Relaxed structures: PbCdSSe

One point defect at a time was put into PbCdSSe: Se vacancy; S-on-Se antisite. The perfect cell has 28 atoms. Its lattice was held, and the atoms relaxed.

PbCdSSe (R3m), relaxed in rev-vdW-DF2 (VASP):
{"group": "R3m", "cell": {"a": 4.02, "c": 21.228}, "sites": [["Cd", "3a", 0, 0, 0.822], ["Pb", "3a", 0, 0, 0.9851], ["S", "3a", 0, 0, 0.2246], ["Se", "3a", 0, 0, 0.4105]]}

A neutral Se vacancy in PbCdSSe (R3m), 28-atom cell, relaxed in rev-vdW-DF2 (VASP):
{"group": "R3", "cell": {"a": 10.636, "c": 21.228}, "sites": [["Cd", "3a", 0, 0, 0.7475], ["Cd", "9b", 0.0464, 0.2388, 0.417], ["Cd", "9b", 0.1357, 0.7158, 0.7463], ["Pb", "3a", 0, 0, 0.5867], ["Pb", "9b", 0.0414, 0.2199, 0.2503], ["Pb", "9b", 0.1479, 0.7212, 0.5865], ["S", "3a", 0, 0, 0.3582], ["S", "9b", 0.0518, 0.2356, 0.0161], ["S", "9b", 0.1473, 0.7234, 0.3442], ["Se", "9b", 0.054, 0.2425, 0.8262], ["Se", "9b", 0.1398, 0.7216, 0.1635]]}

A neutral S-on-Se antisite in PbCdSSe (R3m), 28-atom cell, relaxed in rev-vdW-DF2 (VASP):
{"group": "R3", "cell": {"a": 10.636, "c": 21.228}, "sites": [["Cd", "3a", 0, 0, 0.7494], ["Cd", "9b", 0.0483, 0.2386, 0.4151], ["Cd", "9b", 0.1475, 0.7133, 0.7517], ["Pb", "3a", 0, 0, 0.5877], ["Pb", "9b", 0.0473, 0.2345, 0.2502], ["Pb", "9b", 0.143, 0.7149, 0.5879], ["S", "3a", 0, 0, 0.1629], ["S", "3a", 0, 0, 0.3469], ["S", "9b", 0.0471, 0.236, 0.0139], ["S", "9b", 0.1428, 0.714, 0.3459], ["Se", "9b", 0.0482, 0.2389, 0.8271], ["Se", "9b", 0.1425, 0.7158, 0.1603]]}
